Au3Cu5O4 (C2)

Au3Cu5O4 was modelled from In3Cu5O4 (C2; itself made from Cu2O by substitution) by replacing In by Au.

Quantum ESPRESSO relaxed the cell in PBEsol, with GBRV 1.5 ultrasoft PBEsol pseudopotentials, cutoffs of 50 Ry for the orbitals and 400 Ry for the density, and Gaussian smearing of 0.1 eV. A copy was also relaxed with the machine-learned potential SevenNet-l3i5.

Computing times, on virtual CPUs of a shared server
Method | k-points | One run
PBEsol (Quantum ESPRESSO) | 7×7×4 | 2.6 min on 16 CPUs
SevenNet-l3i5 | n/a | under 1 s on 1 CPU
One run is the wall time to compute the 12-atom cell from scratch, at fixed geometry with those k-points, plus any analysis of its bands, orbitals and charges, which differs between methods.

The cell's proportions changed by 23% as it relaxed.

data_Au3Cu5O4
_symmetry_space_group_name_H-M 'C2'
_symmetry_Int_Tables_number 5
_cell_length_a 6.019
_cell_length_b 6.349
_cell_length_c 8.947
_cell_angle_alpha 90
_cell_angle_beta 92.33
_cell_angle_gamma 90
loop_
_atom_site_label
_atom_site_fract_x
_atom_site_fract_y
_atom_site_fract_z
O1 0.2353 0.7294 0.1355
O2 0.2431 0.2705 0.3835
Cu1 0.2363 0.4954 0.2557
Cu2 0 0.7246 0
Cu3 0 0.2781 0.5
Cu4 0 0.7777 0.5
Au1 0 0.2319 0
Au2 0.2611 0.4985 0.7382

Property | Method and value
Band gap (eV) | PBEsol gives 0.25
Formation energy (eV/atom) | PBEsol gives −0.201, SevenNet-l3i5 gives −0.266
Volume per atom (Å³) | PBEsol gives 14.23, SevenNet-l3i5 gives 14.46
Bulk modulus (GPa) | SevenNet-l3i5 gives 89

The PBEsol gap is so narrow that the bands may be crossed or inverted. In GPAW, PBEsol gives a formation energy of −0.157 eV/atom.

At 0 K, SevenNet-l3i5 finds no imaginary vibration in a supercell of 48 atoms.